Relaxed structures: Sc2InAlO6

In Sc2InAlO6, one Al atom in 4 was replaced by Ti, Ge or Sn. All runs used one cell of 40 atoms, in which the atoms and the lattice relaxed.

Ti substituting for Al in Sc2InAlO6 (R3), 1 in 4, spin-polarized, relaxed in LDA (Quantum ESPRESSO):
{"group": "R3", "cell": {"a": 10.372, "c": 13.906}, "sites": [["Al", "9b", 0.1667, 0.334, 0.9847], ["In", "3a", 0, 0, 0.8686], ["In", "9b", 0.0037, 0.5011, 0.8634], ["O", "9b", 0.0249, 0.3538, 0.5854], ["O", "9b", 0.0253, 0.8489, 0.5835], ["O", "9b", 0.0255, 0.6833, 0.0749], ["O", "9b", 0.0262, 0.1833, 0.0755], ["O", "9b", 0.1443, 0.6687, 0.5845], ["O", "9b", 0.1499, 0.0026, 0.7471], ["O", "9b", 0.1593, 0.4754, 0.0766], ["O", "9b", 0.1635, 0.1394, 0.2503], ["Sc", "3a", 0, 0, 0.1439], ["Sc", "3a", 0, 0, 0.3566], ["Sc", "9b", 0.1665, 0.8326, 0.477], ["Sc", "9b", 0.1674, 0.8315, 0.69], ["Ti", "3a", 0, 0, 0.652]]}

Ge substituting for Al in Sc2InAlO6 (R3), 1 in 4, relaxed in LDA (Quantum ESPRESSO):
{"group": "R3", "cell": {"a": 10.394, "c": 13.806}, "sites": [["Al", "9b", 0.1674, 0.8323, 0.9847], ["Ge", "3a", 0, 0, 0.6532], ["In", "3a", 0, 0, 0.8745], ["In", "9b", 0.0022, 0.5006, 0.866], ["O", "9b", 0.0251, 0.8557, 0.5855], ["O", "9b", 0.0262, 0.6832, 0.0757], ["O", "9b", 0.027, 0.1834, 0.0746], ["O", "9b", 0.027, 0.3569, 0.5838], ["O", "9b", 0.1393, 0.6706, 0.5836], ["O", "9b", 0.1479, 0.0053, 0.7431], ["O", "9b", 0.159, 0.475, 0.0764], ["O", "9b", 0.1629, 0.1385, 0.25], ["Sc", "3a", 0, 0, 0.1437], ["Sc", "3a", 0, 0, 0.3569], ["Sc", "9b", 0.1668, 0.3339, 0.4762], ["Sc", "9b", 0.168, 0.8303, 0.6911]]}

Sn substituting for Al in Sc2InAlO6 (R3), 1 in 4, relaxed in LDA (Quantum ESPRESSO):
{"group": "R3", "cell": {"a": 10.46, "c": 13.902}, "sites": [["Al", "9b", 0.1671, 0.3353, 0.9844], ["In", "3a", 0, 0, 0.873], ["In", "9b", 0.0069, 0.5015, 0.8645], ["O", "9b", 0.0042, 0.1533, 0.749], ["O", "9b", 0.0262, 0.8405, 0.5824], ["O", "9b", 0.0264, 0.6832, 0.0742], ["O", "9b", 0.0269, 0.3554, 0.5856], ["O", "9b", 0.0289, 0.1827, 0.0751], ["O", "9b", 0.1431, 0.6681, 0.5841], ["O", "9b", 0.1591, 0.4758, 0.0769], ["O", "9b", 0.1631, 0.1361, 0.2499], ["Sc", "3a", 0, 0, 0.1452], ["Sc", "3a", 0, 0, 0.3569], ["Sc", "9b", 0.1668, 0.8318, 0.4754], ["Sc", "9b", 0.1704, 0.826, 0.6904], ["Sn", "3a", 0, 0, 0.6488]]}
